Relaxed structures: Ba3CoNb2O9

Shear strain was applied to Ba3CoNb2O9 between [0001] and [11-20]. The strain is the decrease of the right angle between them, in hundredths of a radian. Only the atoms relaxed in the strained cells.

Ba3CoNb2O9 (P-3m1), spin-polarized, relaxed in PBEsol (VASP):
{"group": "P-3m1", "cell": {"a": 5.718, "c": 7.023}, "sites": [["Ba", "1a", 0, 0, 0], ["Ba", "2d", "1/3", "2/3", 0.3364], ["Co", "1b", 0, 0, 0.5], ["Nb", "2d", "1/3", "2/3", 0.8216], ["O", "3e", 0, 0.5, 0], ["O", "6i", 0.1698, 0.3397, 0.6721]]}

Ba3CoNb2O9 (P-3m1), +2.25% shear strain between [0001] and [11-20], spin-polarized, relaxed in PBEsol (VASP):
{"group": "P-1", "cell": {"a": 5.718, "b": 5.718, "c": 7.024, "alpha": 90.64, "beta": 90.64, "gamma": 120.0}, "sites": [["Ba", "1a", 0, 0, 0], ["Ba", "2i", 0.3357, 0.6691, 0.3364], ["Co", "1b", 0, 0, 0.5], ["Nb", "2i", 0.3317, 0.665, 0.8216], ["O", "1c", 0, 0.5, 0], ["O", "1d", 0.5, 0, 0], ["O", "1e", 0.5, 0.5, 0], ["O", "2i", 0.1661, 0.3351, 0.6713], ["O", "2i", 0.1667, 0.8268, 0.6721], ["O", "2i", 0.344, 0.1738, 0.3268]]}

Ba3CoNb2O9 (P-3m1), +4.5% shear strain between [0001] and [11-20], spin-polarized, relaxed in PBEsol (VASP):
{"group": "P-1", "cell": {"a": 5.718, "b": 5.718, "c": 7.025, "alpha": 91.29, "beta": 91.29, "gamma": 119.99}, "sites": [["Ba", "1a", 0, 0, 0], ["Ba", "2i", 0.3381, 0.6715, 0.3362], ["Co", "1b", 0, 0, 0.5], ["Nb", "2i", 0.33, 0.6632, 0.8217], ["O", "1c", 0, 0.5, 0], ["O", "1d", 0.5, 0, 0], ["O", "1e", 0.5, 0.5, 0], ["O", "2i", 0.1625, 0.3303, 0.671], ["O", "2i", 0.1636, 0.823, 0.6721], ["O", "2i", 0.3482, 0.1782, 0.3257]]}

Ba3CoNb2O9 (P-3m1), +6.75% shear strain between [0001] and [11-20], spin-polarized, relaxed in PBEsol (VASP):
{"group": "P-1", "cell": {"a": 5.719, "b": 5.719, "c": 7.027, "alpha": 91.93, "beta": 91.93, "gamma": 119.97}, "sites": [["Ba", "1a", 0, 0, 0], ["Ba", "2i", 0.3405, 0.6741, 0.3358], ["Co", "1b", 0, 0, 0.5], ["Nb", "2i", 0.3283, 0.6614, 0.8218], ["O", "1c", 0, 0.5, 0], ["O", "1d", 0.5, 0, 0], ["O", "1e", 0.5, 0.5, 0], ["O", "2i", 0.159, 0.3252, 0.6713], ["O", "2i", 0.1603, 0.8188, 0.672], ["O", "2i", 0.3524, 0.183, 0.3245]]}
